Relaxed structures from a DFT study of interstitial Pd in ZnO (P63mc)

They can include metastable forms and reference structures, such as a clean host or a free molecule. Learned potentials proposed many of the starting structures, and made any amorphous part.

A periodic cell (O36PdZn36, charge +1, net moment 1 μB), relaxed in HSE06:
73
Lattice="9.7064 0 0 4.8532 8.406 0 0 0 10.4233" pbc="T T T"
Zn 3.264 1.878 0.027
Zn 6.495 1.891 0.026
Zn 9.712 1.852 0.02
Zn 4.887 4.675 0.005
Zn 8.134 4.669 0.026
Zn 11.359 4.708 0.018
Zn 6.512 7.479 0
Zn 9.725 7.476 0.022
Pd 13.673 7.091 0.976
O 3.255 1.875 1.995
O 6.513 1.861 2.001
O 9.711 1.852 1.999
O 4.897 4.71 2.031
O 8.123 4.67 1.995
O 11.359 4.705 1.997
O 6.476 7.44 2.025
O 9.753 7.468 1.996
Zn 1.641 0.929 2.603
Zn 4.875 0.94 2.598
Zn 3.266 3.744 2.604
Zn 6.521 3.727 2.605
Zn 9.744 3.736 2.584
Zn 8.14 6.53 2.602
Zn 8.109 1.026 2.769
Zn 11.281 6.51 2.757
O 12.975 7.48 2.781
Zn 5.115 6.405 3.03
O 1.652 0.945 4.577
O 4.856 0.957 4.569
O 3.264 3.736 4.579
O 6.488 3.774 4.578
O 9.713 3.757 4.555
O 8.086 6.537 4.575
O 8.102 1.026 4.773
O 11.277 6.519 4.761
O 4.925 6.521 4.925
Zn 12.93 7.505 5.135
Zn 3.253 1.881 5.234
Zn 6.423 1.924 5.213
Zn 9.788 1.921 5.206
Zn 11.34 4.613 5.203
Zn 8.113 4.679 5.232
Zn 9.657 7.52 5.208
Zn 4.864 4.581 5.304
Zn 6.576 7.542 5.3
O 3.251 1.881 7.207
O 6.408 1.937 7.183
O 9.802 1.918 7.176
O 11.346 4.591 7.173
O 8.113 4.676 7.216
O 9.634 7.524 7.177
O 4.858 4.639 7.255
O 6.52 7.515 7.252
O 12.892 7.52 7.283
Zn 8.107 1.143 7.565
Zn 11.168 6.446 7.56
Zn 4.901 6.532 7.627
Zn 1.654 0.964 7.877
Zn 4.851 0.955 7.856
Zn 3.246 3.722 7.877
Zn 9.724 3.746 7.88
Zn 6.496 3.768 7.879
Zn 8.094 6.532 7.876
Zn 12.68 7.645 9.308
O 8.092 1.088 9.626
O 4.899 6.538 9.647
O 11.213 6.49 9.62
O 1.644 0.941 9.848
O 4.888 0.939 9.831
O 9.748 3.734 9.844
O 3.265 3.75 9.848
O 6.5 3.76 9.845
O 8.107 6.537 9.843

A periodic cell (O36PdZn36, charge +2, net moment 2 μB), relaxed in DD-RSH-CAM:
73
Lattice="9.7064 0 0 4.8532 8.406 0 0 0 10.4233" pbc="T T T"
Zn 6.462 1.824 0.022
Zn 9.709 1.823 0.023
Zn 4.795 4.702 0.036
Zn 8.086 4.687 0.028
Zn 11.377 4.703 0.036
Zn 12.939 7.458 0.018
O 3.228 1.877 1.93
O 6.416 7.473 1.898
O 9.748 7.473 1.897
O 6.462 1.811 2.005
O 9.702 1.813 2.007
O 4.817 4.676 2.006
O 11.346 4.676 2.006
O 12.935 7.462 1.997
O 8.08 4.67 2.141
Zn 8.082 6.692 2.411
Zn 1.652 0.903 2.534
Zn 4.806 0.903 2.533
Zn 6.374 3.667 2.471
Zn 9.788 3.669 2.471
Zn 8.082 0.901 2.607
Zn 3.229 3.717 2.632
Zn 4.844 6.541 2.613
Zn 11.32 6.54 2.614
Zn 8.088 4.82 4.251
O 8.085 6.661 4.435
O 1.714 0.854 4.513
O 4.753 0.857 4.513
O 8.087 0.982 4.63
O 3.233 3.734 4.608
O 6.492 3.687 4.572
O 9.682 3.688 4.577
O 4.856 6.53 4.593
O 11.315 6.53 4.594
Zn 6.298 1.707 5.07
Zn 9.877 1.706 5.07
Zn 3.233 1.873 5.205
Zn 4.858 4.666 5.226
Zn 11.317 4.666 5.227
Zn 6.48 7.424 5.219
Zn 9.691 7.425 5.218
Zn 12.939 7.448 5.209
Pd 8.079 3.088 6.08
O 3.228 1.871 7.171
O 6.504 1.934 7.151
O 9.658 1.935 7.152
O 4.847 4.671 7.196
O 11.318 4.67 7.197
O 6.471 7.472 7.186
O 9.693 7.472 7.184
O 12.935 7.475 7.174
O 8.085 4.591 7.516
Zn 1.622 0.936 7.791
Zn 4.834 0.936 7.791
Zn 3.229 3.74 7.808
Zn 4.839 6.542 7.805
Zn 8.082 6.531 7.828
Zn 11.324 6.542 7.804
Zn 8.082 0.872 7.873
Zn 6.344 3.791 8.036
Zn 9.822 3.788 8.039
O 4.858 0.948 9.749
O 1.606 0.948 9.75
O 8.085 0.926 9.814
O 3.232 3.743 9.778
O 4.832 6.535 9.773
O 8.086 6.538 9.828
O 11.34 6.535 9.772
O 6.445 3.733 9.972
O 9.727 3.732 9.976
Zn 6.439 7.481 10.348
Zn 9.732 7.481 10.347
Zn 3.232 1.877 10.375

A periodic cell (O36PdZn36, charge +1, atomic moments summing to 0.9 μB), relaxed in r2SCAN:
73
Lattice="9.7064 0 0 4.8532 8.406 0 0 0 10.4233" pbc="T T T"
Zn 6.477 1.842 0.026
Zn 3.259 1.898 0.03
Zn 9.742 1.881 0.032
Zn 4.901 4.673 0.023
Zn 8.13 4.711 0.027
Zn 11.353 4.691 0.027
Zn 6.481 7.478 0.021
Zn 12.968 7.481 0.009
Pd 10.455 7.091 0.96
O 6.487 1.849 2.001
O 3.28 1.856 2.001
O 9.731 1.864 1.997
O 4.893 4.666 1.99
O 8.13 4.7 2
O 11.372 4.69 2.043
O 12.955 7.429 2.031
O 6.522 7.464 1.991
Zn 1.643 0.932 2.603
Zn 8.119 0.917 2.607
Zn 3.298 3.723 2.611
Zn 6.513 3.732 2.582
Zn 9.737 3.728 2.609
Zn 4.913 6.521 2.608
Zn 8.058 6.511 2.744
Zn 4.882 1.025 2.76
O 9.751 7.479 2.776
Zn 11.586 6.39 3.029
O 8.125 0.945 4.574
O 1.617 0.965 4.568
O 9.73 3.732 4.577
O 3.261 3.784 4.578
O 6.473 3.763 4.551
O 4.852 6.536 4.574
O 8.037 6.524 4.75
O 4.867 1.032 4.766
O 11.386 6.521 4.93
Zn 9.688 7.51 5.142
Zn 3.185 1.935 5.206
Zn 6.557 1.928 5.2
Zn 9.72 1.883 5.25
Zn 8.103 4.617 5.196
Zn 4.883 4.686 5.249
Zn 6.418 7.529 5.201
Zn 11.333 4.573 5.295
Zn 13.045 7.541 5.292
O 3.168 1.944 7.176
O 6.577 1.918 7.17
O 9.721 1.879 7.216
O 8.115 4.584 7.167
O 11.325 4.635 7.248
O 4.881 4.67 7.227
O 6.389 7.526 7.169
O 12.986 7.515 7.244
O 9.646 7.526 7.275
Zn 4.874 1.15 7.547
Zn 7.928 6.444 7.546
Zn 11.359 6.532 7.623
Zn 1.618 0.953 7.852
Zn 8.125 0.957 7.888
Zn 6.495 3.741 7.895
Zn 9.719 3.72 7.89
Zn 3.253 3.772 7.893
Zn 4.849 6.531 7.88
Zn 9.404 7.672 9.32
O 4.855 1.116 9.605
O 7.957 6.48 9.603
O 11.374 6.536 9.635
O 1.656 0.94 9.827
O 4.863 6.542 9.846
O 8.12 0.943 9.856
O 6.519 3.73 9.856
O 3.258 3.768 9.856
O 9.74 3.752 9.857
